Relaxed structures: NaLiVF6

In NaLiVF6, every Na atom was replaced by K, Cu or Ag. Each began in the structure of NaLiVF6, and the atoms and the lattice relaxed within its symmetry.

KLiVF6 (P312), spin-polarized, unstable to distortion according to a learned potential, relaxed in PBEsol (VASP):
{"group": "P312", "cell": {"a": 5.391, "c": 4.695}, "sites": [["F", "6l", 0.3016, 0.0507, 0.2682], ["K", "1c", "1/3", "2/3", 0], ["Li", "1e", "2/3", "1/3", 0], ["V", "1b", 0, 0, 0.5]]}

LiCuVF6 (P312), spin-polarized, relaxed in PBEsol (VASP):
{"group": "P312", "cell": {"a": 4.947, "c": 4.462}, "sites": [["Cu", "1c", "1/3", "2/3", 0], ["F", "6l", 0.3176, 0.0105, 0.2552], ["Li", "1e", "2/3", "1/3", 0], ["V", "1b", 0, 0, 0.5]]}

LiAgVF6 (P312), spin-polarized, unstable to distortion according to a learned potential, relaxed in PBEsol (VASP):
{"group": "P312", "cell": {"a": 5.196, "c": 4.615}, "sites": [["Ag", "1c", "1/3", "2/3", 0], ["F", "6l", 0.3078, 0.0353, 0.2649], ["Li", "1e", "2/3", "1/3", 0], ["V", "1b", 0, 0, 0.5]]}

LiAgVF6 (P312), held on the lattice of NaLiVF6, spin-polarized, relaxed in r2SCAN (VASP):
{"group": "P312", "cell": {"a": 5.06, "c": 4.507}, "sites": [["Ag", "1c", "1/3", "2/3", 0], ["F", "6l", 0.3191, 0.0443, 0.2611], ["Li", "1e", "2/3", "1/3", 0], ["V", "1b", 0, 0, 0.5]]}

LiAgVF6 (P312), held on the lattice of NaLiVF6, spin-polarized, relaxed in PBEsol (VASP):
{"group": "P312", "cell": {"a": 5.111, "c": 4.512}, "sites": [["Ag", "1c", "1/3", "2/3", 0], ["F", "6l", 0.3147, 0.0401, 0.2626], ["Li", "1e", "2/3", "1/3", 0], ["V", "1b", 0, 0, 0.5]]}
